Relaxed structures: Ru2CoNiAl4

A uniaxial stress strained Ru2CoNiAl4 along [0001]. Positive strain is tensile. Indices refer to the conventional cell of the ordered crystal (R-3m). On the cubic axes of the simpler crystal in which Co and Ni aren't told apart, [0001] is of the type <111>. The atoms and the rest of the lattice relaxed, so that the only stress is the imposed one.

Ru2CoNiAl4 (R-3m), +1.2% uniaxial strain along [0001], relaxed in PBE (Quantum ESPRESSO):
{"group": "R-3m", "cell": {"a": 4.146, "c": 20.595}, "sites": [["Al", "6c", 0, 0, 0.1236], ["Al", "6c", 0, 0, 0.3732], ["Co", "3a", 0, 0, 0], ["Ni", "3b", 0, 0, 0.5], ["Ru", "6c", 0, 0, 0.2488]]}

Ru2CoNiAl4 (R-3m), +2.4% uniaxial strain along [0001], relaxed in PBE (Quantum ESPRESSO):
{"group": "R-3m", "cell": {"a": 4.135, "c": 20.84}, "sites": [["Al", "6c", 0, 0, 0.1239], ["Al", "6c", 0, 0, 0.3729], ["Co", "3a", 0, 0, 0], ["Ni", "3b", 0, 0, 0.5], ["Ru", "6c", 0, 0, 0.2488]]}

Ru2CoNiAl4 (R-3m), +3.6% uniaxial strain along [0001], relaxed in PBE (Quantum ESPRESSO):
{"group": "R-3m", "cell": {"a": 4.124, "c": 21.084}, "sites": [["Al", "6c", 0, 0, 0.1241], ["Al", "6c", 0, 0, 0.3726], ["Co", "3a", 0, 0, 0], ["Ni", "3b", 0, 0, 0.5], ["Ru", "6c", 0, 0, 0.2488]]}

Ru2CoNiAl4 (R-3m), +3.6% uniaxial strain along [0001], other dimensions held, relaxed in PBE (Quantum ESPRESSO):
{"group": "R-3m", "cell": {"a": 4.158, "c": 21.084}, "sites": [["Al", "6c", 0, 0, 0.1239], ["Al", "6c", 0, 0, 0.3727], ["Co", "3a", 0, 0, 0], ["Ni", "3b", 0, 0, 0.5], ["Ru", "6c", 0, 0, 0.2488]]}
